Relaxed structures: W2Mo2S7Te

One point defect at a time was put into W2Mo2S7Te: Mo vacancy (site 1 of 2); Mo-on-W antisite (next to 6 S). The perfect cell has 36 atoms. Its lattice was held, and the atoms relaxed.

W2Mo2S7Te (P3m1), relaxed in r2SCAN+D3(BJ)-ATM:
{"group": "P3m1", "cell": {"a": 3.216, "c": 25.431}, "sites": [["Mo", "1c", "2/3", "1/3", 0.3788], ["Mo", "1c", "2/3", "1/3", 0.8677], ["S", "1b", "1/3", "2/3", 0.3182], ["S", "1b", "1/3", "2/3", 0.4393], ["S", "1b", "1/3", "2/3", 0.8071], ["S", "1b", "1/3", "2/3", 0.9282], ["S", "1c", "2/3", "1/3", 0.1957], ["S", "1c", "2/3", "1/3", 0.5625], ["S", "1c", "2/3", "1/3", 0.6841], ["Te", "1c", "2/3", "1/3", 0.0591], ["W", "1b", "1/3", "2/3", 0.136], ["W", "1b", "1/3", "2/3", 0.6233]]}

A neutral Mo vacancy (site 1 of 2) in W2Mo2S7Te (P3m1), 36-atom cell, relaxed in r2SCAN+D3(BJ):
35
Lattice="4.8157 -2.7803 0 -4.8157 -2.7803 0 0 0 -25.1762" pbc="T T T"
Te 0 -3.707 -23.684
Te -1.605 -0.927 -23.684
Te 1.605 -0.927 -23.685
W -3.21 -1.854 -21.727
W 0.001 -1.853 -21.727
W 3.21 -1.854 -21.727
S 0 -3.707 -20.212
S -1.605 -0.927 -20.207
S 1.605 -0.927 -20.204
S -1.507 -4.602 -17.151
S 1.529 -4.565 -17.151
S -0.021 -1.954 -17.151
Mo -1.605 -0.927 -15.981
Mo 0 -3.707 -15.327
S 1.681 -4.569 -14.155
S 3.229 -1.952 -14.155
S -0.094 -1.821 -14.155
S 0 -3.707 -11.064
S -1.605 -0.927 -11.057
S 1.605 -0.927 -11.064
W -3.211 -1.853 -9.514
W 0 -1.854 -9.514
W 3.211 -1.854 -9.514
S 0 -3.707 -7.967
S -1.605 -0.927 -7.967
S 1.605 -0.927 -7.968
S -3.21 -1.854 -4.879
S 0 -1.854 -4.879
S 3.211 -1.854 -4.879
Mo 0 -3.707 -3.337
Mo -1.605 -0.927 -3.337
Mo 1.605 -0.927 -3.337
S -3.21 -1.854 -1.796
S 0 -1.854 -1.796
S 3.211 -1.854 -1.796

A neutral Mo vacancy (site 1 of 2) in W2Mo2S7Te (P3m1), 36-atom cell, relaxed in rVV10:
35
Lattice="4.8906 -2.8236 0 -4.8906 -2.8236 0 0 0 -25.3621" pbc="T T T"
Te 0 -3.765 -23.868
Te -1.63 -0.941 -23.869
Te 1.63 -0.941 -23.87
W -3.26 -1.884 -21.875
W 0.001 -1.882 -21.875
W 3.259 -1.882 -21.875
S 0 -3.765 -20.337
S -1.63 -0.941 -20.333
S 1.63 -0.941 -20.328
S -1.535 -4.672 -17.278
S 1.554 -4.641 -17.278
S -0.018 -1.982 -17.278
Mo -1.63 -0.941 -16.102
Mo 0 -3.765 -15.418
S 1.706 -4.647 -14.243
S 3.274 -1.978 -14.243
S -0.089 -1.847 -14.243
S 0 -3.765 -11.16
S -1.63 -0.941 -11.154
S 1.63 -0.941 -11.16
W -3.261 -1.882 -9.587
W 0 -1.883 -9.587
W 3.261 -1.882 -9.587
S 0 -3.765 -8.018
S -1.63 -0.941 -8.017
S 1.63 -0.941 -8.019
S -3.26 -1.883 -4.94
S 0 -1.883 -4.94
S 3.261 -1.882 -4.94
Mo 0 -3.765 -3.375
Mo -1.63 -0.941 -3.375
Mo 1.63 -0.941 -3.375
S -3.26 -1.883 -1.812
S 0 -1.883 -1.812
S 3.26 -1.883 -1.812

A neutral Mo vacancy (site 1 of 2) in W2Mo2S7Te (P3m1), 36-atom cell, relaxed in r2SCAN+D3(BJ)-ATM:
35
Lattice="4.8242 -2.7853 0 -4.8242 -2.7853 0 0 0 -25.4309" pbc="T T T"
Te 0 -3.714 -23.9
Te -1.608 -0.929 -23.901
Te 1.608 -0.929 -23.901
W -3.216 -1.858 -21.944
W 0 -1.856 -21.944
W 3.215 -1.857 -21.944
S 0 -3.714 -20.431
S -1.608 -0.929 -20.425
S 1.608 -0.929 -20.423
S -1.505 -4.613 -17.311
S 1.531 -4.568 -17.311
S -0.026 -1.961 -17.311
Mo -1.608 -0.929 -16.142
Mo 0 -3.714 -15.483
S 1.685 -4.573 -14.313
S 3.238 -1.958 -14.313
S -0.098 -1.825 -14.313
S 0 -3.714 -11.163
S -1.608 -0.929 -11.157
S 1.608 -0.929 -11.163
W -3.216 -1.857 -9.614
W 0 -1.857 -9.614
W 3.216 -1.857 -9.614
S 0 -3.714 -8.069
S -1.608 -0.929 -8.068
S 1.608 -0.929 -8.069
S -3.216 -1.857 -4.912
S 0 -1.857 -4.912
S 3.216 -1.857 -4.912
Mo 0 -3.714 -3.371
Mo -1.608 -0.929 -3.371
Mo 1.608 -0.929 -3.371
S -3.216 -1.857 -1.83
S 0 -1.857 -1.83
S 3.216 -1.857 -1.83

A neutral Mo-on-W antisite (next to 6 S) in W2Mo2S7Te (P3m1), 36-atom cell, relaxed in r2SCAN+D3(BJ):
{"group": "P31m", "cell": {"a": 5.561, "c": 25.176}, "sites": [["Mo", "1a", 0, 0, 0.3767], ["Mo", "3c", 0, 0.6667, 0.1325], ["Mo", "3c", 0, 0.6667, 0.6211], ["S", "1a", 0, 0, 0.0713], ["S", "1a", 0, 0, 0.1937], ["S", "1a", 0, 0, 0.5599], ["S", "1a", 0, 0, 0.6823], ["S", "2b", "1/3", "2/3", 0.0713], ["S", "2b", "1/3", "2/3", 0.1937], ["S", "2b", "1/3", "2/3", 0.5599], ["S", "2b", "1/3", "2/3", 0.6823], ["S", "3c", 0, 0.6655, 0.3154], ["S", "3c", 0, 0.6655, 0.4381], ["S", "3c", 0, "2/3", 0.8035], ["Te", "3c", 0, "2/3", 0.9416], ["W", "1a", 0, 0, 0.8639], ["W", "2b", "1/3", "2/3", 0.3768], ["W", "2b", "1/3", "2/3", 0.8639]]}

A neutral Mo-on-W antisite (next to 6 S) in W2Mo2S7Te (P3m1), 36-atom cell, relaxed in rVV10:
{"group": "P31m", "cell": {"a": 5.647, "c": 25.362}, "sites": [["Mo", "1a", 0, 0, 0.3768], ["Mo", "3c", 0, 0.6667, 0.1329], ["Mo", "3c", 0, 0.6667, 0.6209], ["S", "1a", 0, 0, 0.0713], ["S", "1a", 0, 0, 0.1945], ["S", "1a", 0, 0, 0.5593], ["S", "1a", 0, 0, 0.6825], ["S", "2b", "1/3", "2/3", 0.0713], ["S", "2b", "1/3", "2/3", 0.1945], ["S", "2b", "1/3", "2/3", 0.5593], ["S", "2b", "1/3", "2/3", 0.6825], ["S", "3c", 0, 0.6655, 0.3151], ["S", "3c", 0, 0.6656, 0.4387], ["S", "3c", 0, "2/3", 0.8025], ["Te", "3c", 0, "2/3", 0.9419], ["W", "1a", 0, 0, 0.8634], ["W", "2b", "1/3", "2/3", 0.3769], ["W", "2b", "1/3", "2/3", 0.8634]]}

A neutral Mo-on-W antisite (next to 6 S) in W2Mo2S7Te (P3m1), 36-atom cell, relaxed in r2SCAN+D3(BJ)-ATM:
{"group": "P31m", "cell": {"a": 5.571, "c": 25.431}, "sites": [["Mo", "1a", 0, 0, 0.3767], ["Mo", "3c", 0, 0.6667, 0.1324], ["Mo", "3c", 0, 0.6667, 0.6211], ["S", "1a", 0, 0, 0.0719], ["S", "1a", 0, 0, 0.193], ["S", "1a", 0, 0, 0.5605], ["S", "1a", 0, 0, 0.6817], ["S", "2b", "1/3", "2/3", 0.0719], ["S", "2b", "1/3", "2/3", 0.193], ["S", "2b", "1/3", "2/3", 0.5605], ["S", "2b", "1/3", "2/3", 0.6817], ["S", "3c", 0, 0.6654, 0.3161], ["S", "3c", 0, 0.6655, 0.4374], ["S", "3c", 0, "2/3", 0.8043], ["Te", "3c", 0, "2/3", 0.9409], ["W", "1a", 0, 0, 0.864], ["W", "2b", "1/3", "2/3", 0.3767], ["W", "2b", "1/3", "2/3", 0.864]]}
